Relaxed structures: In2AlN3

Hydrostatic pressure was applied to In2AlN3. The atoms and the lattice relaxed at each pressure.

In2AlN3 (Cmc21), at 5 GPa, relaxed in PBE (GPAW):
{"group": "Cmc2_1", "cell": {"a": 3.364, "b": 17.726, "c": 5.452}, "sites": [["Al", "4a", 0, 0.4478, 0.5022], ["In", "4a", 0, 0.1021, 0.5005], ["In", "4a", 0, 0.2169, 0.9981], ["N", "4a", 0, 0.099, 0.0994], ["N", "4a", 0, 0.2181, 0.6054], ["N", "4a", 0, 0.4563, 0.1542]]}

In2AlN3 (Cmc21), at 10 GPa, relaxed in PBE (GPAW):
{"group": "Cmc2_1", "cell": {"a": 3.33, "b": 17.578, "c": 5.397}, "sites": [["Al", "4a", 0, 0.4476, 0.5027], ["In", "4a", 0, 0.1019, 0.5003], ["In", "4a", 0, 0.2168, 0.9983], ["N", "4a", 0, 0.099, 0.0992], ["N", "4a", 0, 0.2178, 0.6045], ["N", "4a", 0, 0.4565, 0.1549]]}

In2AlN3 (Cmc21), at 20 GPa, relaxed in PBE (GPAW):
{"group": "Cmc2_1", "cell": {"a": 3.273, "b": 17.335, "c": 5.303}, "sites": [["Al", "4a", 0, 0.4472, 0.5037], ["In", "4a", 0, 0.1013, 0.5], ["In", "4a", 0, 0.2166, 0.9987], ["N", "4a", 0, 0.0992, 0.0988], ["N", "4a", 0, 0.2171, 0.6026], ["N", "4a", 0, 0.4569, 0.1562]]}
